Computed properties of In4GaAs4Bi (R3m)

In4GaAs4Bi was modelled from In4GaAs4Sb (R3m; itself made from InAs by substitution) by replacing Sb by Bi.

The geometry is from r2SCAN (VASP, 450 eV cutoff) under symmetry constraints. Values from PBEsol (VASP) and the machine-learned potential PET-OMAD-S follow a separate relaxation.

Computing times, on virtual CPUs of a shared Intel Xeon server
Method | k-points | One run
r2SCAN (VASP) | 6×6×6 | 2 min on 6 CPUs
PBEsol (VASP) | 6×6×6 | 2.9 min on 2 CPUs
rSCAN (VASP) | 6×6×6 | 27 min on 2 CPUs
HSE06 (VASP) | 4×4×4 | 22 min on 16 CPUs
PET-OMAD-S | n/a | under 1 s on 1 CPU
One run is the wall time to compute the 10-atom cell from scratch, at fixed geometry with those k-points, plus any analysis of its bands, orbitals and charges, which differs between methods.

Trigonal, R3m (No. 160, hexagonal axes), with a = 4.356 Å, c = 53.291 Å
Ga 3a (0, 0, 0.8456)
As 3a (0, 0, 0.0010), 3a (0, 0, 0.6018), 3a (0, 0, 0.7995), 3a (0, 0, 0.4003)
In 3a (0, 0, 0.6515), 3a (0, 0, 0.2522), 3a (0, 0, 0.4499), 3a (0, 0, 0.0507)
Bi 3a (0, 0, 0.1974)

Property | r2SCAN | PBEsol | PET-OMAD-S
Formation energy (eV/atom) | −0.314 | −0.140 | −0.146
Volume per atom (Å³) | 29.19 | 28.90 | 28.87
Bulk modulus (GPa) | n/a | n/a | 50

It has no band gap in r2SCAN. mBEEF in the program VASP has no result, as its relaxation didn't settle in 14 steps. The tight-binding model GFN1-xTB has no result, as it failed a test of convergence.

At 0 K, PET-OMAD-S finds no imaginary vibration in a supercell of 40 atoms.